Relaxed structures: Ta10Ge5Si

In Ta10Ge5Si, one Ta atom in 20 (4-fold site) was replaced by V, Zr or W. All runs used one cell of 32 atoms, in which the atoms and the lattice relaxed.

Ta10Ge5Si (F222), relaxed in r2SCAN:
{"group": "F222", "cell": {"a": 9.344, "b": 9.348, "c": 12.013}, "sites": [["Ge", "4b", 0, 0, 0.5], ["Ge", "8i", 0.25, 0.1148, 0.75], ["Ge", "8j", 0.1147, 0.25, 0.25], ["Si", "4a", 0, 0, 0], ["Ta", "8g", 0, 0, 0.2481], ["Ta", "16k", 0.0878, 0.2471, 0.9045], ["Ta", "16k", 0.2471, 0.0882, 0.0957]]}

Ta10Ge5Si (F222), relaxed in PBEsol:
{"group": "F222", "cell": {"a": 9.305, "b": 9.31, "c": 11.954}, "sites": [["Ge", "4b", 0, 0, 0.5], ["Ge", "8i", 0.25, 0.1145, 0.75], ["Ge", "8j", 0.1143, 0.25, 0.25], ["Si", "4a", 0, 0, 0], ["Ta", "8g", 0, 0, 0.2483], ["Ta", "16k", 0.0881, 0.2472, 0.9046], ["Ta", "16k", 0.2473, 0.0885, 0.0956]]}

Ta10Ge5Si (F222), relaxed in r2SCAN+D3(BJ):
{"group": "F222", "cell": {"a": 9.306, "b": 9.311, "c": 11.956}, "sites": [["Ge", "4b", 0, 0, 0.5], ["Ge", "8i", 0.25, 0.115, 0.75], ["Ge", "8j", 0.1148, 0.25, 0.25], ["Si", "4a", 0, 0, 0], ["Ta", "8g", 0, 0, 0.2483], ["Ta", "16k", 0.0878, 0.2472, 0.9045], ["Ta", "16k", 0.2472, 0.0882, 0.0958]]}

Ta10Ge5Si (F222), relaxed in HSE06:
{"group": "F222", "cell": {"a": 9.335, "b": 9.338, "c": 12.007}, "sites": [["Ge", "4b", 0, 0, 0.5], ["Ge", "8i", 0.25, 0.115, 0.75], ["Ge", "8j", 0.1148, 0.25, 0.25], ["Si", "4a", 0, 0, 0], ["Ta", "8g", 0, 0, 0.2484], ["Ta", "16k", 0.0876, 0.2472, 0.9044], ["Ta", "16k", 0.2473, 0.0881, 0.0958]]}

V substituting for Ta (4-fold site) in Ta10Ge5Si (F222), 1 in 20, relaxed in r2SCAN:
32
Lattice="-3.2849 -3.2853 -6.0205 -3.2849 -3.2853 6.0205 -6.5739 6.5747 0" pbc="T T T"
Ta -5.476 -2.243 -4.885
Ta -7.668 2.247 -4.885
V -3.285 -3.285 -3.075
Ge -5.612 -4.151 -3.006
Ge -7.442 -2.402 -3.011
Ge -4.16 -0.958 -3.007
Ta -6.572 0.002 -2.984
Ge -8.983 0.962 -3.007
Ge -5.701 2.406 -3.011
Ge -7.532 4.155 -3.006
Ta -8.766 -1.034 -1.161
Ta -4.378 1.038 -1.161
Ta -5.519 -2.201 -1.133
Ta -2.207 -1.051 -1.142
Ta -10.936 1.055 -1.142
Ta -7.625 2.205 -1.133
Ge -3.285 -3.285 0.021
Si -6.572 0.002 0.016
Ta -5.532 -4.379 1.147
Ta -7.612 4.383 1.147
Ta -7.625 -2.21 1.16
Ta -4.361 -1.053 1.166
Ta -8.782 1.057 1.166
Ta -5.519 2.214 1.16
Ta -3.285 -3.285 3.027
Ge -5.694 -2.412 3.011
Ta -6.572 0.002 2.993
Ge -7.449 2.416 3.011
Ta -4.325 -1.089 4.855
Ta -8.819 1.093 4.855
Si -3.285 -3.285 6.004
Ge -6.572 0.002 6.008

V substituting for Ta (4-fold site) in Ta10Ge5Si (F222), 1 in 20, relaxed in PBEsol:
32
Lattice="-3.2706 -3.2711 -5.9926 -3.2706 -3.2711 5.9926 -6.5459 6.5468 0" pbc="T T T"
Ta -5.457 -2.233 -4.864
Ta -7.63 2.238 -4.864
V -3.271 -3.271 -3.056
Ge -5.582 -4.135 -2.993
Ge -7.412 -2.391 -2.997
Ge -4.144 -0.959 -2.993
Ta -6.544 0.002 -2.973
Ge -8.943 0.964 -2.993
Ge -5.676 2.395 -2.997
Ge -7.505 4.14 -2.993
Ta -8.729 -1.028 -1.155
Ta -4.358 1.033 -1.155
Ta -5.497 -2.194 -1.126
Ta -2.201 -1.045 -1.134
Ta -10.886 1.049 -1.134
Ta -7.59 2.199 -1.126
Ge -3.271 -3.271 0.018
Si -6.544 0.002 0.019
Ta -5.509 -4.355 1.139
Ta -7.579 4.36 1.139
Ta -7.593 -2.203 1.155
Ta -4.339 -1.048 1.16
Ta -8.748 1.052 1.16
Ta -5.494 2.208 1.155
Ta -3.271 -3.271 3.012
Ge -5.668 -2.4 2.997
Ta -6.544 0.002 2.98
Ge -7.419 2.404 2.997
Ta -4.305 -1.082 4.833
Ta -8.783 1.087 4.833
Si -3.271 -3.271 5.979
Ge -6.544 0.002 5.977

V substituting for Ta (4-fold site) in Ta10Ge5Si (F222), 1 in 20, relaxed in r2SCAN+D3(BJ):
32
Lattice="-3.2708 -3.2713 -5.9929 -3.2708 -3.2713 5.9929 -6.5465 6.5474 0" pbc="T T T"
Ta -5.453 -2.233 -4.862
Ta -7.635 2.237 -4.862
V -3.271 -3.271 -3.057
Ge -5.588 -4.132 -2.992
Ge -7.409 -2.393 -2.997
Ge -4.142 -0.953 -2.993
Ta -6.544 0.002 -2.972
Ge -8.946 0.958 -2.993
Ge -5.679 2.398 -2.997
Ge -7.5 4.137 -2.992
Ta -8.729 -1.03 -1.156
Ta -4.359 1.035 -1.156
Ta -5.494 -2.192 -1.128
Ta -2.199 -1.048 -1.137
Ta -10.889 1.053 -1.137
Ta -7.594 2.197 -1.128
Ge -3.271 -3.271 0.019
Si -6.544 0.002 0.016
Ta -5.508 -4.359 1.142
Ta -7.58 4.364 1.142
Ta -7.593 -2.201 1.156
Ta -4.342 -1.049 1.161
Ta -8.746 1.054 1.161
Ta -5.495 2.206 1.156
Ta -3.271 -3.271 3.012
Ge -5.671 -2.403 2.997
Ta -6.544 0.002 2.98
Ge -7.417 2.407 2.997
Ta -4.307 -1.084 4.833
Ta -8.781 1.089 4.833
Si -3.271 -3.271 5.976
Ge -6.544 0.002 5.98

V substituting for Ta (4-fold site) in Ta10Ge5Si (F222), 1 in 20, relaxed in HSE06:
32
Lattice="-3.2811 -3.2813 -6.0161 -3.2811 -3.2813 6.0161 -6.5655 6.5659 0" pbc="T T T"
Ta -5.463 -2.24 -4.877
Ta -7.664 2.243 -4.877
V -3.281 -3.281 -3.064
Ge -5.609 -4.144 -3.004
Ge -7.433 -2.399 -3.009
Ge -4.154 -0.954 -3.005
Ta -6.564 0.002 -2.984
Ge -8.973 0.957 -3.005
Ge -5.694 2.402 -3.009
Ge -7.519 4.148 -3.004
Ta -8.756 -1.034 -1.161
Ta -4.371 1.037 -1.161
Ta -5.506 -2.2 -1.136
Ta -2.206 -1.058 -1.146
Ta -10.921 1.061 -1.146
Ta -7.621 2.203 -1.136
Ge -3.281 -3.281 0.028
Si -6.564 0.002 0.015
Ta -5.525 -4.38 1.151
Ta -7.616 -2.209 1.16
Ta -4.357 -1.053 1.167
Ta -8.77 1.056 1.167
Ta -5.512 2.213 1.16
Ta -7.602 4.384 1.151
Ta -3.281 -3.281 3.022
Ge -5.688 -2.411 3.008
Ta -6.564 0.002 2.993
Ge -7.439 2.414 3.008
Ta -4.323 -1.087 4.849
Ta -8.805 1.091 4.849
Si -3.281 -3.281 5.989
Ge -6.564 0.002 6.005

Zr substituting for Ta (4-fold site) in Ta10Ge5Si (F222), 1 in 20, relaxed in r2SCAN:
32
Lattice="-3.3176 -3.3178 -6.0044 -3.3176 -3.3178 6.0044 -6.6403 6.6408 0" pbc="T T T"
Si -3.318 -3.318 -5.995
Ta -5.568 -2.25 -4.862
Ta -7.708 2.255 -4.862
Zr -3.318 -3.318 -3.005
Ge -4.225 -0.874 -3.004
Ta -6.638 0.003 -2.981
Ge -9.05 0.879 -3.004
Ta -5.605 -2.211 -1.144
Ta -8.863 -1.057 -1.145
Ta -2.216 -1.037 -1.148
Ta -11.059 1.042 -1.148
Ta -4.412 1.062 -1.145
Ta -7.671 2.216 -1.144
Ge -3.318 -3.318 -0.007
Si -6.638 0.003 0.001
Ta -5.575 -4.393 1.146
Ta -7.694 -2.216 1.147
Ta -4.427 -1.051 1.149
Ta -8.849 1.056 1.149
Ta -5.581 2.221 1.147
Ta -7.7 4.398 1.146
Ta -3.318 -3.318 3.019
Ge -5.741 -2.415 3.002
Ge -9.052 -0.895 3.003
Ge -2.445 -0.903 3
Ta -6.638 0.003 2.979
Ge -10.83 0.909 3
Ge -4.224 0.9 3.003
Ge -7.535 2.421 3.002
Ta -4.386 -1.089 4.855
Ta -8.889 1.095 4.855
Ge -6.638 0.003 6.002

Zr substituting for Ta (4-fold site) in Ta10Ge5Si (F222), 1 in 20, relaxed in PBEsol:
32
Lattice="-3.3029 -3.3029 -5.9735 -3.3029 -3.3029 5.9735 -6.6116 6.6117 0" pbc="T T T"
Si -3.303 -3.303 -5.965
Ta -5.543 -2.241 -4.836
Ta -7.674 2.247 -4.836
Zr -3.303 -3.303 -2.987
Ge -4.208 -0.874 -2.988
Ta -6.609 0.003 -2.968
Ge -9.009 0.88 -2.988
Ta -5.579 -2.204 -1.138
Ta -8.827 -1.051 -1.14
Ta -2.21 -1.033 -1.143
Ta -11.008 1.039 -1.143
Ta -4.39 1.056 -1.14
Ta -7.638 2.21 -1.138
Ge -3.303 -3.303 -0.006
Si -6.609 0.003 0
Ta -5.552 -4.372 1.141
Ta -7.659 -2.209 1.141
Ta -4.403 -1.045 1.143
Ta -8.814 1.051 1.143
Ta -5.558 2.215 1.141
Ta -7.665 4.378 1.141
Ta -3.303 -3.303 3.001
Ge -5.713 -2.402 2.986
Ge -9.011 -0.893 2.987
Ge -2.43 -0.901 2.984
Ta -6.609 0.003 2.966
Ge -10.787 0.906 2.984
Ge -4.207 0.898 2.987
Ge -7.505 2.408 2.986
Ta -4.366 -1.082 4.831
Ta -8.852 1.088 4.831
Ge -6.609 0.003 5.972

Zr substituting for Ta (4-fold site) in Ta10Ge5Si (F222), 1 in 20, relaxed in r2SCAN+D3(BJ):
32
Lattice="-3.3038 -3.3041 -5.9764 -3.3038 -3.3041 5.9764 -6.6124 6.6129 0" pbc="T T T"
Si -3.304 -3.304 -5.967
Ta -5.544 -2.24 -4.838
Ta -7.676 2.245 -4.838
Zr -3.304 -3.304 -2.99
Ge -4.206 -0.87 -2.99
Ta -6.61 0.002 -2.968
Ge -9.014 0.875 -2.99
Ta -5.58 -2.203 -1.139
Ta -8.826 -1.054 -1.141
Ta -2.208 -1.034 -1.144
Ta -11.012 1.038 -1.144
Ta -4.394 1.058 -1.141
Ta -7.64 2.208 -1.139
Ge -3.304 -3.304 -0.007
Si -6.61 0.002 0.001
Ta -5.552 -4.375 1.142
Ta -7.663 -2.207 1.142
Ta -4.407 -1.047 1.144
Ta -8.813 1.052 1.144
Ta -5.557 2.212 1.142
Ta -7.669 4.38 1.142
Ta -3.304 -3.304 3.004
Ge -5.718 -2.406 2.988
Ge -9.016 -0.89 2.989
Ge -2.435 -0.899 2.986
Ta -6.61 0.002 2.967
Ge -10.785 0.903 2.986
Ge -4.204 0.895 2.989
Ge -7.502 2.411 2.988
Ta -4.368 -1.085 4.832
Ta -8.852 1.09 4.832
Ge -6.61 0.002 5.974

Zr substituting for Ta (4-fold site) in Ta10Ge5Si (F222), 1 in 20, relaxed in HSE06:
32
Lattice="-3.3131 -3.3134 -6.0026 -3.3131 -3.3134 6.0026 -6.6308 6.6314 0" pbc="T T T"
Si -3.313 -3.313 -5.991
Ta -5.559 -2.244 -4.859
Ta -7.698 2.249 -4.859
Zr -3.313 -3.313 -3.004
Ge -4.217 -0.874 -3.003
Ta -6.629 0.002 -2.982
Ge -9.04 0.879 -3.003
Ta -5.594 -2.208 -1.145
Ta -8.85 -1.057 -1.146
Ta -2.213 -1.038 -1.149
Ta -11.044 1.043 -1.149
Ta -4.407 1.062 -1.146
Ta -7.663 2.213 -1.145
Ge -3.313 -3.313 -0.009
Si -6.629 0.002 0.001
Ta -5.565 -4.388 1.147
Ta -7.686 -2.214 1.147
Ta -5.571 2.219 1.147
Ta -7.692 4.392 1.147
Ta -4.42 -1.052 1.15
Ta -8.837 1.056 1.15
Ta -3.313 -3.313 3.016
Ge -5.735 -2.414 3.001
Ge -9.041 -0.893 3.002
Ge -2.44 -0.9 2.999
Ta -6.629 0.002 2.981
Ge -10.817 0.905 2.999
Ge -4.216 0.897 3.002
Ge -7.522 2.419 3.001
Ta -4.382 -1.088 4.853
Ta -8.875 1.093 4.853
Ge -6.629 0.002 6

W substituting for Ta (4-fold site) in Ta10Ge5Si (F222), 1 in 20, relaxed in r2SCAN:
32
Lattice="-3.2915 -3.292 -6.0249 -3.2915 -3.292 6.0249 -6.5867 6.5876 0" pbc="T T T"
Ta -5.492 -2.249 -4.885
Ta -7.678 2.253 -4.885
W -3.292 -3.292 -3.094
Ge -5.669 -4.177 -3.009
Ge -7.466 -2.402 -3.012
Ge -4.182 -0.914 -3.011
Ta -6.585 0.002 -2.984
Ge -8.988 0.917 -3.011
Ge -5.704 2.406 -3.012
Ge -7.501 4.181 -3.009
Ta -8.788 -1.043 -1.154
Ta -4.382 1.046 -1.154
Ta -5.53 -2.206 -1.139
Ta -2.208 -1.052 -1.14
Ta -10.962 1.055 -1.14
Ta -7.64 2.21 -1.139
Ge -3.292 -3.292 0.028
Si -6.585 0.002 0.003
Ta -5.539 -4.382 1.146
Ta -7.631 4.386 1.146
Ta -7.633 -2.208 1.154
Ta -4.375 -1.05 1.156
Ta -8.794 1.054 1.156
Ta -5.537 2.211 1.154
Ta -3.292 -3.292 3.031
Ge -5.696 -2.408 3.015
Ta -6.585 0.002 2.992
Ge -7.473 2.412 3.015
Ta -4.337 -1.088 4.873
Ta -8.833 1.092 4.873
Si -3.292 -3.292 6.012
Ge -6.585 0.002 6.023

W substituting for Ta (4-fold site) in Ta10Ge5Si (F222), 1 in 20, relaxed in PBEsol:
32
Lattice="-3.2784 -3.2788 -5.9946 -3.2784 -3.2788 5.9946 -6.561 6.5617 0" pbc="T T T"
Ta -5.474 -2.24 -4.86
Ta -7.644 2.244 -4.86
W -3.278 -3.279 -3.069
Ge -5.646 -4.162 -2.994
Ge -7.439 -2.39 -2.996
Ge -4.167 -0.911 -2.996
Ta -6.559 0.002 -2.973
Ge -8.951 0.915 -2.996
Ge -5.679 2.395 -2.996
Ge -7.472 4.167 -2.994
Ta -5.509 -2.2 -1.133
Ta -8.756 -1.037 -1.148
Ta -2.202 -1.047 -1.135
Ta -4.362 1.041 -1.148
Ta -10.916 1.051 -1.135
Ta -7.609 2.204 -1.133
Ge -3.278 -3.279 0.025
Si -6.559 0.002 0.004
Ta -5.517 -4.361 1.14
Ta -7.603 -2.201 1.148
Ta -4.356 -1.045 1.148
Ta -8.762 1.049 1.148
Ta -5.515 2.205 1.148
Ta -7.601 4.365 1.14
Ta -3.278 -3.279 3.015
Ge -5.671 -2.395 2.999
Ta -6.559 0.002 2.978
Ge -7.447 2.4 2.999
Ta -4.319 -1.081 4.849
Ta -8.799 1.085 4.849
Si -3.278 -3.279 5.982
Ge -6.559 0.002 5.992

W substituting for Ta (4-fold site) in Ta10Ge5Si (F222), 1 in 20, relaxed in r2SCAN+D3(BJ):
32
Lattice="-3.2779 -3.2785 -5.9967 -3.2779 -3.2785 5.9967 -6.5597 6.5608 0" pbc="T T T"
Ta -5.47 -2.239 -4.861
Ta -7.646 2.242 -4.861
W -3.278 -3.278 -3.073
Ge -5.647 -4.159 -2.995
Ge -7.434 -2.393 -2.997
Ge -4.164 -0.908 -2.997
Ta -6.558 0.002 -2.972
Ge -8.952 0.912 -2.997
Ge -5.681 2.397 -2.997
Ge -7.468 4.163 -2.995
Ta -5.506 -2.197 -1.135
Ta -8.753 -1.039 -1.149
Ta -2.2 -1.049 -1.136
Ta -4.363 1.043 -1.149
Ta -10.916 1.052 -1.136
Ta -7.61 2.201 -1.135
Ge -3.278 -3.278 0.026
Si -6.558 0.002 0.004
Ta -5.515 -4.363 1.141
Ta -7.602 -2.199 1.15
Ta -5.513 2.203 1.15
Ta -7.6 4.367 1.141
Ta -4.358 -1.047 1.15
Ta -8.758 1.051 1.15
Ta -3.278 -3.278 3.015
Ge -5.673 -2.399 3.001
Ta -6.558 0.002 2.979
Ge -7.442 2.403 3.001
Ta -4.32 -1.084 4.85
Ta -8.796 1.088 4.85
Si -3.278 -3.278 5.984
Ge -6.558 0.002 5.995

W substituting for Ta (4-fold site) in Ta10Ge5Si (F222), 1 in 20, relaxed in HSE06:
32
Lattice="-3.2875 -3.288 -6.022 -3.2875 -3.288 6.022 -6.5792 6.5802 0" pbc="T T T"
Ta -5.485 -2.245 -4.882
Ta -7.669 2.249 -4.882
W -3.288 -3.288 -3.094
Ge -5.662 -4.172 -3.007
Ge -7.455 -2.4 -3.01
Ge -4.176 -0.912 -3.009
Ta -6.577 0.002 -2.985
Ge -8.978 0.916 -3.009
Ge -5.699 2.405 -3.01
Ge -7.492 4.176 -3.007
Ta -8.778 -1.043 -1.156
Ta -4.376 1.047 -1.156
Ta -5.521 -2.203 -1.14
Ta -2.205 -1.052 -1.14
Ta -10.949 1.056 -1.14
Ta -7.633 2.207 -1.14
Ge -3.288 -3.288 0.028
Si -6.577 0.002 0.003
Ta -5.531 -4.376 1.147
Ta -7.623 4.38 1.147
Ta -7.625 -2.205 1.156
Ta -4.371 -1.051 1.157
Ta -8.784 1.055 1.157
Ta -5.529 2.209 1.156
Ta -3.288 -3.288 3.024
Ge -5.69 -2.407 3.014
Ta -6.577 0.002 2.994
Ge -7.464 2.411 3.014
Ta -4.334 -1.088 4.87
Ta -8.821 1.092 4.87
Si -3.288 -3.288 6.011
Ge -6.577 0.002 6.021
